Relaxed structures: Hf5CN4

One point defect at a time was put into Hf5CN4: N vacancy (site 1 of 2); Hf vacancy (next to 4 C and 2 N); Hf vacancy (next to 1 C and 5 N). The perfect cell has 50 atoms. Its lattice was held, and the atoms relaxed.

A neutral N vacancy (site 1 of 2) in Hf5CN4 (I4/mmm), 50-atom cell, relaxed in r2SCAN:
{"group": "I4", "cell": {"a": 7.187, "c": 22.787}, "sites": [["C", "2a", 0, 0, 0.3002], ["C", "8c", 0.1003, 0.3005, 0.8], ["Hf", "2a", 0, 0, 0.0001], ["Hf", "2a", 0, 0, 0.2009], ["Hf", "2a", 0, 0, 0.3987], ["Hf", "2a", 0, 0, 0.5995], ["Hf", "2a", 0, 0, 0.8027], ["Hf", "8c", 0.0988, 0.2993, 0.5011], ["Hf", "8c", 0.1005, 0.3008, 0.8985], ["Hf", "8c", 0.1006, 0.3006, 0.2994], ["Hf", "8c", 0.1022, 0.3049, 0.7001], ["Hf", "8c", 0.1029, 0.3027, 0.1005], ["N", "2a", 0, 0, 0.0993], ["N", "2a", 0, 0, 0.4997], ["N", "2a", 0, 0, 0.9012], ["N", "8c", 0.0977, 0.2994, 0.199], ["N", "8c", 0.1005, 0.2997, 0.0001], ["N", "8c", 0.101, 0.3003, 0.4018], ["N", "8c", 0.103, 0.3039, 0.5992]]}

A neutral N vacancy (site 1 of 2) in Hf5CN4 (I4/mmm), 50-atom cell, relaxed in PBEsol:
{"group": "I4", "cell": {"a": 7.148, "c": 22.65}, "sites": [["C", "2a", 0, 0, 0.3003], ["C", "8c", 0.0999, 0.3, 0.7999], ["Hf", "2a", 0, 0, 0.2006], ["Hf", "2a", 0, 0, 0.3994], ["Hf", "2a", 0, 0, 0.5985], ["Hf", "2a", 0, 0, 0.803], ["Hf", "2a", 0, 0, 0.9999], ["Hf", "8c", 0.0995, 0.3, 0.5009], ["Hf", "8c", 0.1006, 0.3012, 0.8991], ["Hf", "8c", 0.1007, 0.3005, 0.2997], ["Hf", "8c", 0.1018, 0.302, 0.1001], ["Hf", "8c", 0.1039, 0.3069, 0.6999], ["N", "2a", 0, 0, 0.0993], ["N", "2a", 0, 0, 0.5], ["N", "2a", 0, 0, 0.9008], ["N", "8c", 0.0988, 0.3002, 0.1992], ["N", "8c", 0.1006, 0.2998, 0.0001], ["N", "8c", 0.1009, 0.3003, 0.4014], ["N", "8c", 0.1019, 0.3018, 0.5995]]}

A neutral Hf vacancy (next to 4 C and 2 N) in Hf5CN4 (I4/mmm), 50-atom cell, relaxed in r2SCAN:
{"group": "I4/m", "cell": {"a": 7.187, "c": 22.787}, "sites": [["C", "2b", 0, 0, 0.5], ["C", "8h", 0.1021, 0.3073, 0], ["Hf", "4e", 0, 0, 0.2023], ["Hf", "4e", 0, 0, 0.4021], ["Hf", "8h", 0.1097, 0.3014, 0.5], ["Hf", "16i", 0.0956, 0.2942, 0.0964], ["Hf", "16i", 0.1024, 0.3014, 0.3005], ["N", "4e", 0, 0, 0.1066], ["N", "4e", 0, 0, 0.3012], ["N", "16i", 0.1, 0.3, 0.2001], ["N", "16i", 0.1002, 0.2999, 0.3993]]}

A neutral Hf vacancy (next to 4 C and 2 N) in Hf5CN4 (I4/mmm), 50-atom cell, relaxed in PBEsol:
{"group": "I4/m", "cell": {"a": 7.148, "c": 22.65}, "sites": [["C", "2b", 0, 0, 0.5], ["C", "8h", 0.102, 0.3062, 0], ["Hf", "4e", 0, 0, 0.2023], ["Hf", "4e", 0, 0, 0.4016], ["Hf", "8h", 0.1088, 0.3012, 0.5], ["Hf", "16i", 0.0959, 0.2944, 0.0971], ["Hf", "16i", 0.1019, 0.3013, 0.3006], ["N", "4e", 0, 0, 0.1061], ["N", "4e", 0, 0, 0.3011], ["N", "16i", 0.1, 0.2998, 0.2002], ["N", "16i", 0.1, 0.3, 0.3995]]}

A neutral Hf vacancy (next to 1 C and 5 N) in Hf5CN4 (I4/mmm), 50-atom cell, relaxed in r2SCAN:
{"group": "I4", "cell": {"a": 7.187, "c": 22.787}, "sites": [["C", "2a", 0, 0, 0.1043], ["C", "8c", 0.1011, 0.3001, 0.5994], ["Hf", "2a", 0, 0, 0.2005], ["Hf", "2a", 0, 0, 0.4012], ["Hf", "2a", 0, 0, 0.5986], ["Hf", "2a", 0, 0, 0.7982], ["Hf", "8c", 0.0956, 0.2939, 0.9019], ["Hf", "8c", 0.0971, 0.2964, 0.0982], ["Hf", "8c", 0.1021, 0.3009, 0.6987], ["Hf", "8c", 0.1023, 0.3008, 0.301], ["Hf", "8c", 0.1167, 0.3048, 0.5005], ["N", "2a", 0, 0, 0.3014], ["N", "2a", 0, 0, 0.4984], ["N", "2a", 0, 0, 0.6998], ["N", "2a", 0, 0, 0.8962], ["N", "8c", 0.0992, 0.2987, 0.4004], ["N", "8c", 0.0997, 0.2997, 0.8007], ["N", "8c", 0.1001, 0.3004, 0.2011], ["N", "8c", 0.1035, 0.3162, 0.9984]]}

A neutral Hf vacancy (next to 1 C and 5 N) in Hf5CN4 (I4/mmm), 50-atom cell, relaxed in PBEsol:
{"group": "I4", "cell": {"a": 7.148, "c": 22.65}, "sites": [["C", "2a", 0, 0, 0.1037], ["C", "8c", 0.1009, 0.3001, 0.5995], ["Hf", "2a", 0, 0, 0.2006], ["Hf", "2a", 0, 0, 0.4011], ["Hf", "2a", 0, 0, 0.5988], ["Hf", "2a", 0, 0, 0.7984], ["Hf", "8c", 0.0961, 0.2946, 0.9018], ["Hf", "8c", 0.0975, 0.2968, 0.0983], ["Hf", "8c", 0.1017, 0.3006, 0.3009], ["Hf", "8c", 0.1017, 0.3008, 0.699], ["Hf", "8c", 0.1159, 0.3042, 0.5003], ["N", "2a", 0, 0, 0.3012], ["N", "2a", 0, 0, 0.4987], ["N", "2a", 0, 0, 0.6996], ["N", "2a", 0, 0, 0.8966], ["N", "8c", 0.0994, 0.299, 0.4004], ["N", "8c", 0.0997, 0.2996, 0.8007], ["N", "8c", 0.1002, 0.3003, 0.2009], ["N", "8c", 0.1029, 0.3149, 0.9986]]}
